Relaxed structures: Mg2PtPd

The amount of Au in Mg2PtPd was varied, by putting it in place of one Pt atom in cells of 32 and 16 atoms. In each cell the atoms and the lattice relaxed.

Au substituting for Pt in Mg2PtPd (Cmmm), 12.5% Au, relaxed in r2SCAN:
{"group": "Fmmm", "cell": {"a": 12.014, "b": 12.109, "c": 13.769}, "sites": [["Au", "4b", 0, 0, 0.5], ["Mg", "32p", 0.1248, 0.125, 0.1249], ["Mg", "32p", 0.1268, 0.1266, 0.3729], ["Pd", "8d", 0.25, 0, 0.25], ["Pd", "8e", 0.25, 0.25, 0], ["Pd", "8h", 0, 0.2492, 0.5], ["Pd", "8i", 0, 0, 0.2499], ["Pt", "4a", 0, 0, 0], ["Pt", "8c", 0, 0.25, 0.25], ["Pt", "8f", 0.25, 0.25, 0.25], ["Pt", "8g", 0.2497, 0, 0.5]]}

Au substituting for Pt in Mg2PtPd (Cmmm), 12.5% Au, relaxed in PBEsol:
{"group": "Fmmm", "cell": {"a": 11.917, "b": 11.981, "c": 13.896}, "sites": [["Au", "4b", 0, 0, 0.5], ["Mg", "32p", 0.1248, 0.1249, 0.1249], ["Mg", "32p", 0.1267, 0.1265, 0.373], ["Pd", "8d", 0.25, 0, 0.25], ["Pd", "8e", 0.25, 0.25, 0], ["Pd", "8h", 0, 0.2493, 0.5], ["Pd", "8i", 0, 0, 0.25], ["Pt", "4a", 0, 0, 0], ["Pt", "8c", 0, 0.25, 0.25], ["Pt", "8f", 0.25, 0.25, 0.25], ["Pt", "8g", 0.2497, 0, 0.5]]}

Au substituting for Pt in Mg2PtPd (Cmmm), 12.5% Au, relaxed in HSE06:
{"group": "Fmmm", "cell": {"a": 11.991, "b": 12.101, "c": 13.875}, "sites": [["Au", "4b", 0, 0, 0.5], ["Mg", "32p", 0.1247, 0.1249, 0.1248], ["Mg", "32p", 0.1269, 0.1267, 0.3725], ["Pd", "8d", 0.25, 0, 0.25], ["Pd", "8e", 0.25, 0.25, 0], ["Pd", "8h", 0, 0.2489, 0.5], ["Pd", "8i", 0, 0, 0.25], ["Pt", "4a", 0, 0, 0], ["Pt", "8c", 0, 0.25, 0.25], ["Pt", "8f", 0.25, 0.25, 0.25], ["Pt", "8g", 0.2493, 0, 0.5]]}

Au substituting for Pt in Mg2PtPd (Cmmm), 25% Au, relaxed in r2SCAN:
{"group": "Immm", "cell": {"a": 6.054, "b": 6.953, "c": 11.993}, "sites": [["Au", "2a", 0, 0, 0], ["Mg", "16o", 0.2469, 0.2442, 0.3735], ["Pd", "2b", 0, 0.5, 0.5], ["Pd", "2d", 0, 0.5, 0], ["Pd", "4j", 0, 0.5, 0.2522], ["Pt", "2c", 0, 0, 0.5], ["Pt", "4i", 0, 0, 0.2462]]}

Au substituting for Pt in Mg2PtPd (Cmmm), 25% Au, relaxed in PBEsol:
{"group": "Immm", "cell": {"a": 5.969, "b": 7.062, "c": 11.859}, "sites": [["Au", "2a", 0, 0, 0], ["Mg", "16o", 0.2471, 0.2444, 0.3735], ["Pd", "2b", 0, 0.5, 0.5], ["Pd", "2d", 0, 0.5, 0], ["Pd", "4j", 0, 0.5, 0.2521], ["Pt", "2c", 0, 0, 0.5], ["Pt", "4i", 0, 0, 0.2465]]}

Au substituting for Pt in Mg2PtPd (Cmmm), 25% Au, relaxed in HSE06:
{"group": "Immm", "cell": {"a": 6.025, "b": 7.065, "c": 11.929}, "sites": [["Au", "2a", 0, 0, 0], ["Mg", "16o", 0.2466, 0.2435, 0.3733], ["Pd", "2b", 0, 0.5, 0.5], ["Pd", "2d", 0, 0.5, 0], ["Pd", "4j", 0, 0.5, 0.2523], ["Pt", "2c", 0, 0, 0.5], ["Pt", "4i", 0, 0, 0.2458]]}
